Crystal record: FeCo4Ni3 (Pmm2)

FeCo4Ni3 was modelled from RuCo4Ni3 (Pmm2; itself made from Co by substitution) by replacing Ru by Fe.

Structure relaxed by PBEsol in a DFT program. Relaxed separately: the machine-learned potential SevenNet-0 and r2SCAN.

Computing times, on virtual CPUs of a shared AMD EPYC server
Method | k-points | One run
PBEsol | 16×11×4 | 3.2 min on 1 CPU
r2SCAN | 16×11×4 | 1.7 min on 2 CPUs
SevenNet-0 | n/a | under 1 s on 1 CPU
One run is the wall time to compute the 8-atom cell from scratch, at fixed geometry with those k-points, plus any analysis of its bands, orbitals and charges, which differs between methods.

Bulk FeCo4Ni3 was computed with parallel spins. At its relaxed geometry under PBEsol, the lower of two antiparallel starts ends about 35 meV per magnetic atom higher, and no other order was tried.

Formation energy (eV/atom): PBEsol gives 0.009, SevenNet-0 gives 0.009, r2SCAN gives −0.013
Spin moment per atom (μB): PBEsol gives 1.35, r2SCAN gives 1.54
Volume per atom (Å³): PBEsol gives 10.50, SevenNet-0 gives 10.80, r2SCAN gives 10.81
Bulk modulus (GPa): PBEsol gives 233, SevenNet-0 gives 148

It has no band gap in PBEsol, and the states at the Fermi level are mainly Co d and Ni d.

At 0 K, PBEsol finds no imaginary vibration at the zone centre, though r2SCAN finds a vibration that is very soft or unstable.

data_FeCo4Ni3
_symmetry_space_group_name_H-M 'Pmm2'
_symmetry_Int_Tables_number 25
_cell_length_a 2.449
_cell_length_b 3.484
_cell_length_c 9.84
_cell_angle_alpha 90
_cell_angle_beta 90
_cell_angle_gamma 90
loop_
_atom_site_label
_atom_site_fract_x
_atom_site_fract_y
_atom_site_fract_z
Co1 0 0 0.0018
Co2 0 0 0.7467
Co3 0.5 0.5 0.6246
Co4 0 0 0.2504
Ni1 0 0 0.5001
Ni2 0.5 0.5 0.374
Ni3 0.5 0.5 0.1264
Fe1 0.5 0.5 0.876